Crystal record: Ba2IrCuAl4 (Amm2)

The starting structure is a calculated one from the Open Quantum Materials Database.

How was it computed?
We optimised the atoms and lattice with plane-wave r2SCAN in VASP, keeping the symmetry. For comparison we relaxed it with PBEsol (VASP) and the machine-learned potential PET-OMat-S.

Computing times, on virtual CPUs of a shared AMD EPYC server
Method | k-points | One run
r2SCAN (VASP) | 5×9×9 | not given
r2SCAN (GPAW) | 5×9×9 | 6.4 min on 8 CPUs
PBEsol (VASP) | 5×9×9 | not given
MS-PBEl (VASP) | 5×9×9 | not given
PET-OMat-S | n/a | under 1 s on 1 CPU
One run is the wall time to compute the 8-atom cell from scratch, at fixed geometry with those k-points, plus any analysis of its bands, orbitals and charges, which differs between methods.

The density of states is a broadened average over interpolated bands, and can be 20% or more from the value at the Fermi level itself.

Where are the atoms?
The crystal is orthorhombic (Amm2). Its primitive cell in fractional coordinates:
a, b, c = 7.3, 6.527, 6.527 Å; α, β, γ = 37.86°, 90°, 90°
Al 0.1849 0.7366 0.7366
Al 0.8151 0.7366 0.7366
Al 0.3139 0.3526 0.3526
Al 0.6861 0.3526 0.3526
Cu 0.5 0.8158 0.8158
Ba 0 0.0028 0.0028
Ba 0.5 0.0831 0.0831
Ir 0 0.2635 0.2635

What does the calculation predict?
Property | r2SCAN | PBEsol | PET-OMat-S
Formation energy (eV/atom) | −0.505 | −0.427 | −0.421
Volume per atom (Å³) | 23.86 | 23.02 | 24.10
Bulk modulus (GPa) | n/a | n/a | 50
Density of states at E_F (states/eV per atom) | 0.50 | 0.57 | n/a

It has no band gap in r2SCAN.

What is known of its stability?
At 0 K, PET-OMat-S finds no imaginary vibration in a supercell of 64 atoms.